Relaxed structures: CaNi4Sn2

In CaNi4Sn2, one Ni atom in 16 was replaced by Fe or Pt. All runs used one cell of 28 atoms, in which the atoms and the lattice relaxed.

CaNi4Sn2 (I4/mcm), relaxed in HSE03:
{"group": "I4/mcm", "cell": {"a": 7.618, "c": 7.842}, "sites": [["Ca", "4a", 0, 0, 0.25], ["Ni", "16l", 0.141, 0.359, 0.3347], ["Sn", "8h", 0.1568, 0.3432, 0]]}

CaNi4Sn2 (I4/mcm), relaxed in HSE06:
{"group": "I4/mcm", "cell": {"a": 7.608, "c": 7.839}, "sites": [["Ca", "4a", 0, 0, 0.25], ["Ni", "16l", 0.141, 0.359, 0.3347], ["Sn", "8h", 0.1567, 0.3433, 0]]}

Fe substituting for Ni in CaNi4Sn2 (I4/mcm), 1 in 16, spin-polarized, relaxed in r2SCAN:
28
Lattice="-0.056 7.7061 -0.0146 7.7061 -0.056 -0.0146 0.0149 0.0149 -7.7454" pbc="T T T"
Sn 1.279 5.161 -7.756
Ni 0.955 2.879 -6.471
Ni 6.704 4.78 -6.485
Ni 2.872 6.753 -6.501
Fe 4.795 0.914 -6.386
Ca 3.812 3.897 -5.787
Ca 0.016 7.693 -5.787
Ni 2.746 1.204 -5.173
Ni 6.46 2.579 -5.229
Ni 1.13 5.011 -5.162
Ni 5.029 6.571 -5.187
Sn 1.133 2.708 -3.9
Sn 6.533 4.958 -3.915
Sn 2.677 6.558 -3.909
Sn 5.001 1.12 -3.74
Ni 6.582 2.701 -2.654
Ni 2.663 1.146 -2.617
Ni 1.13 5.011 -2.622
Ni 4.971 6.488 -2.632
Ca 3.827 3.81 -1.978
Ca 7.635 7.652 -1.992
Ni 0.978 2.89 -1.304
Ni 6.715 4.803 -1.319
Ni 2.825 6.706 -1.315
Ni 4.785 0.904 -1.144
Sn 6.419 2.538 -0.065
Sn 5.113 6.281 -0.051
Sn 2.456 1.288 -0.036

Fe substituting for Ni in CaNi4Sn2 (I4/mcm), 1 in 16, spin-polarized, relaxed in PBEsol:
28
Lattice="-0.0303 7.641 -0.0044 7.641 -0.0303 -0.0044 0.0044 0.0044 -7.7263" pbc="T T T"
Sn 1.279 5.115 -7.725
Ni 2.851 6.687 -6.459
Fe 4.747 0.912 -6.405
Ni 0.959 2.851 -6.445
Ni 6.656 4.764 -6.45
Ca 3.795 3.849 -5.749
Ca 0.013 7.631 -5.749
Ni 2.694 1.19 -5.161
Ni 6.433 2.598 -5.187
Ni 4.995 6.499 -5.165
Ni 1.138 4.974 -5.142
Sn 1.115 2.687 -3.874
Sn 6.492 4.92 -3.878
Sn 2.673 6.509 -3.883
Sn 4.954 1.118 -3.787
Ni 2.644 1.149 -2.604
Ni 6.496 2.66 -2.603
Ni 1.146 4.981 -2.596
Ni 4.954 6.45 -2.608
Ca 7.63 -0.03 -1.962
Ca 3.806 3.795 -1.962
Ni 0.966 2.862 -1.291
Ni 6.667 4.771 -1.296
Ni 2.822 6.658 -1.297
Ni 4.766 0.93 -1.202
Sn 2.469 1.287 -0.028
Sn 6.354 2.518 -0.023
Sn 5.093 6.274 -0.032

Fe substituting for Ni in CaNi4Sn2 (I4/mcm), 1 in 16, spin-polarized, relaxed in HSE03 (doubtful):
28
Lattice="-0.0724 7.7216 -0.0123 7.7216 -0.0724 -0.0123 0.0125 0.0125 -7.7999" pbc="T T T"
Fe 4.782 0.885 -6.469
Ni 0.943 2.893 -6.492
Ni 6.718 4.767 -6.504
Ni 2.872 6.769 -6.531
Ca 3.801 3.911 -5.819
Ca 0.014 7.698 -5.819
Ni 6.421 2.524 -5.269
Ni 2.711 1.223 -5.206
Ni 1.187 5.084 -5.218
Ni 5.047 6.536 -5.219
Sn 1.096 2.737 -3.929
Sn 6.562 4.921 -3.941
Sn 2.703 6.6 -3.873
Sn 4.969 1.072 -3.759
Ni 6.548 2.651 -2.67
Ni 1.14 5.037 -2.655
Ni 2.629 1.184 -2.624
Ni 5.008 6.454 -2.636
Ca 3.826 3.815 -1.992
Ca 7.639 7.651 -2.004
Ni 0.976 2.897 -1.335
Ni 6.721 4.801 -1.348
Ni 2.813 6.71 -1.279
Ni 4.784 0.887 -1.157
Sn 6.453 2.556 -0.085
Sn 5.143 6.25 -0.054
Sn 2.425 1.318 -0.042
Sn 1.233 5.13 -0.027

Pt substituting for Ni in CaNi4Sn2 (I4/mcm), 1 in 16, relaxed in r2SCAN:
28
Lattice="-0.0083 7.6727 -0.0065 7.6727 -0.0083 -0.0065 0.0066 0.0066 -7.8436" pbc="T T T"
Sn 1.231 5.092 -7.834
Ni 6.623 4.889 -6.55
Pt 4.906 1.087 -6.525
Ni 1.036 2.812 -6.544
Ni 2.783 6.644 -6.541
Ca 3.809 3.847 -5.852
Ca 7.659 7.662 -5.858
Ni 2.675 1.094 -5.174
Ni 6.588 2.769 -5.2
Ni 1.07 4.931 -5.208
Ni 4.905 6.529 -5.181
Sn 1.178 2.657 -3.91
Sn 6.468 5.031 -3.917
Sn 2.619 6.48 -3.915
Sn 5.015 1.195 -3.844
Ni 2.709 1.098 -2.612
Ni 6.579 2.76 -2.632
Ni 1.078 4.939 -2.624
Ni 4.909 6.562 -2.618
Ca 7.648 -0.002 -1.964
Ca 3.818 3.829 -1.964
Ni 4.857 1.038 -1.296
Ni 1.056 2.82 -1.303
Ni 6.631 4.909 -1.309
Ni 2.767 6.628 -1.299
Sn 6.479 2.659 -0.05
Sn 2.51 1.21 -0.008
Sn 5.021 6.363 -0.015

Pt substituting for Ni in CaNi4Sn2 (I4/mcm), 1 in 16, relaxed in PBEsol:
28
Lattice="-0.0069 7.6274 -0.006 7.6274 -0.0069 -0.006 0.006 0.006 -7.8193" pbc="T T T"
Sn 1.234 5.072 -7.808
Pt 4.862 1.065 -6.504
Ni 1.02 2.805 -6.515
Ni 6.594 4.851 -6.521
Ni 2.777 6.615 -6.514
Ca 3.787 3.824 -5.82
Ca 7.613 7.618 -5.826
Ni 2.641 1.111 -5.166
Ni 6.526 2.73 -5.187
Ni 1.088 4.926 -5.198
Ni 4.901 6.472 -5.172
Sn 1.155 2.66 -3.897
Sn 6.449 4.986 -3.903
Sn 2.623 6.461 -3.904
Sn 4.969 1.173 -3.832
Ni 2.672 1.111 -2.6
Ni 6.52 2.723 -2.617
Ni 1.096 4.933 -2.611
Ni 4.901 6.503 -2.606
Ca 7.601 0 -1.967
Ca 3.797 3.805 -1.967
Ni 4.819 1.023 -1.294
Ni 1.04 2.815 -1.304
Ni 6.605 4.871 -1.31
Ni 2.76 6.598 -1.301
Sn 2.481 1.211 -0.01
Sn 6.431 2.635 -0.047
Sn 5 6.312 -0.016

Pt substituting for Ni in CaNi4Sn2 (I4/mcm), 1 in 16, relaxed in HSE03:
28
Lattice="-0.0166 7.6532 -0.0033 7.6532 -0.0166 -0.0033 0.0033 0.0033 -7.8857" pbc="T T T"
Sn 1.209 5.065 -7.871
Pt 4.89 1.076 -6.56
Ni 1.041 2.787 -6.577
Ni 6.584 4.88 -6.581
Ni 2.76 6.616 -6.568
Ca 3.793 3.833 -5.87
Ca 7.63 7.632 -5.873
Ni 2.648 1.111 -5.204
Ni 6.551 2.737 -5.224
Ni 1.078 4.934 -5.24
Ni 4.908 6.488 -5.207
Sn 4.981 1.167 -3.869
Sn 1.151 2.665 -3.928
Sn 6.462 4.99 -3.932
Sn 2.623 6.479 -3.932
Ni 2.678 1.109 -2.622
Ni 6.538 2.724 -2.63
Ni 1.085 4.941 -2.634
Ni 4.906 6.517 -2.625
Ca 7.628 -0.011 -1.978
Ca 3.803 3.814 -1.978
Ni 4.858 1.044 -1.31
Ni 1.06 2.799 -1.308
Ni 6.597 4.899 -1.311
Ni 2.74 6.595 -1.303
Sn 2.514 1.195 -0.011
Sn 6.47 2.656 -0.04
Sn 4.993 6.353 -0.014

Pt substituting for Ni in CaNi4Sn2 (I4/mcm), 1 in 16, relaxed in HSE06:
28
Lattice="-0.02 7.6425 -0.0033 7.6425 -0.02 -0.0033 0.0032 0.0032 -7.884" pbc="T T T"
Sn 1.202 5.054 -7.869
Pt 4.885 1.075 -6.558
Ni 1.043 2.778 -6.577
Ni 6.568 4.875 -6.58
Ni 2.75 6.602 -6.566
Ca 3.785 3.826 -5.87
Ca 7.617 7.617 -5.873
Ni 2.648 1.105 -5.202
Ni 6.546 2.735 -5.224
Ni 1.07 4.922 -5.239
Ni 4.895 6.48 -5.205
Sn 4.976 1.166 -3.869
Sn 1.151 2.657 -3.927
Sn 6.447 4.983 -3.931
Sn 2.613 6.465 -3.931
Ni 2.676 1.103 -2.621
Ni 6.532 2.722 -2.629
Ni 1.076 4.928 -2.633
Ni 4.893 6.509 -2.624
Ca 7.617 -0.014 -1.976
Ca 3.796 3.806 -1.976
Ni 4.855 1.044 -1.311
Ni 1.061 2.79 -1.307
Ni 6.581 4.893 -1.31
Ni 2.729 6.581 -1.303
Sn 2.513 1.189 -0.011
Sn 6.463 2.652 -0.04
Sn 4.98 6.346 -0.014
